Relaxed structures: BaSr3Zr4O12

In BaSr3Zr4O12, every Zr atom was replaced by Ti or Hf. Each began in the structure of BaSr3Zr4O12, and the atoms and the lattice relaxed within its symmetry.

BaSr3Zr4O12 (Amm2), relaxed in r2SCAN (VASP):
{"group": "Amm2", "cell": {"a": 8.27, "b": 8.24, "c": 8.328}, "sites": [["Ba", "2a", 0, 0, 0.9927], ["O", "4c", 0.2077, 0, 0.7161], ["O", "4c", 0.2948, 0, 0.2755], ["O", "4d", 0, 0.2106, 0.2609], ["O", "4e", 0.5, 0.1996, 0.7486], ["O", "8f", 0.2589, 0.2215, 0.0003], ["Sr", "2a", 0, 0, 0.4908], ["Sr", "2b", 0.5, 0, 0.0047], ["Sr", "2b", 0.5, 0, 0.5091], ["Zr", "8f", 0.2529, 0.2493, 0.7499]]}

BaSr3Zr4O12 (Amm2), relaxed in PBEsol (Quantum ESPRESSO):
{"group": "Amm2", "cell": {"a": 8.221, "b": 8.186, "c": 8.281}, "sites": [["Ba", "2a", 0, 0, 0.9916], ["O", "4c", 0.2053, 0, 0.7136], ["O", "4c", 0.2969, 0, 0.2776], ["O", "4d", 0, 0.209, 0.2622], ["O", "4e", 0.5, 0.1962, 0.7487], ["O", "8f", 0.26, 0.219, 0.0004], ["Sr", "2a", 0, 0, 0.4898], ["Sr", "2b", 0.5, 0, 0.004], ["Sr", "2b", 0.5, 0, 0.5098], ["Zr", "8f", 0.2531, 0.2493, 0.7498]]}

BaSr3Zr4O12 (Amm2), relaxed in SG4 (VASP):
{"group": "Amm2", "cell": {"a": 8.225, "b": 8.192, "c": 8.289}, "sites": [["Ba", "2a", 0, 0, 0.9922], ["O", "4c", 0.2057, 0, 0.7157], ["O", "4c", 0.2963, 0, 0.2764], ["O", "4d", 0, 0.2089, 0.2608], ["O", "4e", 0.5, 0.1978, 0.7486], ["O", "8f", 0.2586, 0.2203, 0.0003], ["Sr", "2a", 0, 0, 0.4906], ["Sr", "2b", 0.5, 0, 0.0043], ["Sr", "2b", 0.5, 0, 0.5093], ["Zr", "8f", 0.2527, 0.2493, 0.7498]]}

BaSr3Ti4O12 (Amm2), relaxed in PBEsol (Quantum ESPRESSO):
{"group": "Amm2", "cell": {"a": 7.813, "b": 7.815, "c": 7.894}, "sites": [["Ba", "2a", 0, 0, 0.9972], ["O", "4c", 0.2505, 0, 0.2565], ["O", "4c", 0.2581, 0, 0.7548], ["O", "4d", 0, 0.2484, 0.7533], ["O", "4e", 0.5, 0.246, 0.2557], ["O", "8f", 0.2545, 0.247, 0.5052], ["Sr", "2a", 0, 0, 0.4915], ["Sr", "2b", 0.5, 0, 0.4921], ["Sr", "2b", 0.5, 0, 0.9928], ["Ti", "8f", 0.2525, 0.2496, 0.7412]]}

BaSr3Ti4O12 (Amm2), relaxed in SG4 (VASP):
{"group": "Amm2", "cell": {"a": 7.818, "b": 7.821, "c": 7.889}, "sites": [["Ba", "2a", 0, 0, 0.9972], ["O", "4c", 0.2516, 0, 0.2556], ["O", "4c", 0.2557, 0, 0.7542], ["O", "4d", 0, 0.2495, 0.7534], ["O", "4e", 0.5, 0.2479, 0.2551], ["O", "8f", 0.2539, 0.2474, 0.5047], ["Sr", "2a", 0, 0, 0.4929], ["Sr", "2b", 0.5, 0, 0.4934], ["Sr", "2b", 0.5, 0, 0.9939], ["Ti", "8f", 0.2522, 0.2497, 0.7418]]}

BaSr3Hf4O12 (Amm2), relaxed in PBEsol (Quantum ESPRESSO):
{"group": "Amm2", "cell": {"a": 8.175, "b": 8.15, "c": 8.245}, "sites": [["Ba", "2a", 0, 0, 0.9931], ["Hf", "8f", 0.2529, 0.2493, 0.7499], ["O", "4c", 0.2074, 0, 0.7182], ["O", "4c", 0.2955, 0, 0.2726], ["O", "4d", 0, 0.2104, 0.261], ["O", "4e", 0.5, 0.1991, 0.7491], ["O", "8f", 0.2589, 0.2244, 0.0002], ["Sr", "2a", 0, 0, 0.4918], ["Sr", "2b", 0.5, 0, 0.0042], ["Sr", "2b", 0.5, 0, 0.5086]]}

BaSr3Hf4O12 (Amm2), relaxed in SG4 (VASP):
{"group": "Amm2", "cell": {"a": 8.154, "b": 8.137, "c": 8.237}, "sites": [["Ba", "2a", 0, 0, 0.9942], ["Hf", "8f", 0.2525, 0.2494, 0.75], ["O", "4c", 0.2083, 0, 0.7234], ["O", "4c", 0.2945, 0, 0.2682], ["O", "4d", 0, 0.211, 0.2592], ["O", "4e", 0.5, 0.2014, 0.7495], ["O", "8f", 0.2573, 0.2292, 0.0001], ["Sr", "2a", 0, 0, 0.4936], ["Sr", "2b", 0.5, 0, 0.0042], ["Sr", "2b", 0.5, 0, 0.5072]]}

BaSr3Ti4O12 (Amm2), held on the lattice of BaSr3Zr4O12, relaxed in r2SCAN (VASP):
{"group": "Amm2", "cell": {"a": 8.271, "b": 8.24, "c": 8.329}, "sites": [["Ba", "2a", 0, 0, 0.9901], ["O", "4c", 0.2524, 0, 0.2602], ["O", "4c", 0.2558, 0, 0.7623], ["O", "4d", 0, 0.247, 0.2588], ["O", "4e", 0.5, 0.2495, 0.2632], ["O", "8f", 0.2547, 0.2465, 0.5184], ["Sr", "2a", 0, 0, 0.4685], ["Sr", "2b", 0.5, 0, 0.4705], ["Sr", "2b", 0.5, 0, 0.9735], ["Ti", "8f", 0.2534, 0.2481, 0.7337]]}

BaSr3Ti4O12 (Amm2), held on the lattice of BaSr3Zr4O12, relaxed in PBEsol (Quantum ESPRESSO):
{"group": "Amm2", "cell": {"a": 8.221, "b": 8.186, "c": 8.281}, "sites": [["Ba", "2a", 0, 0, 0.9898], ["O", "4c", 0.252, 0, 0.2619], ["O", "4c", 0.2559, 0, 0.764], ["O", "4d", 0, 0.2462, 0.2601], ["O", "4e", 0.5, 0.2494, 0.2651], ["O", "8f", 0.2544, 0.2465, 0.5186], ["Sr", "2a", 0, 0, 0.4639], ["Sr", "2b", 0.5, 0, 0.4655], ["Sr", "2b", 0.5, 0, 0.9685], ["Ti", "8f", 0.2531, 0.2479, 0.7339]]}

BaSr3Ti4O12 (Amm2), held on the lattice of BaSr3Zr4O12, relaxed in SG4 (VASP):
{"group": "Amm2", "cell": {"a": 8.225, "b": 8.192, "c": 8.288}, "sites": [["Ba", "2a", 0, 0, 0.9892], ["O", "4c", 0.2516, 0, 0.2612], ["O", "4c", 0.2549, 0, 0.7635], ["O", "4d", 0, 0.2469, 0.2598], ["O", "4e", 0.5, 0.2496, 0.2641], ["O", "8f", 0.2537, 0.2467, 0.5183], ["Sr", "2a", 0, 0, 0.4664], ["Sr", "2b", 0.5, 0, 0.4676], ["Sr", "2b", 0.5, 0, 0.9706], ["Ti", "8f", 0.2526, 0.248, 0.7339]]}
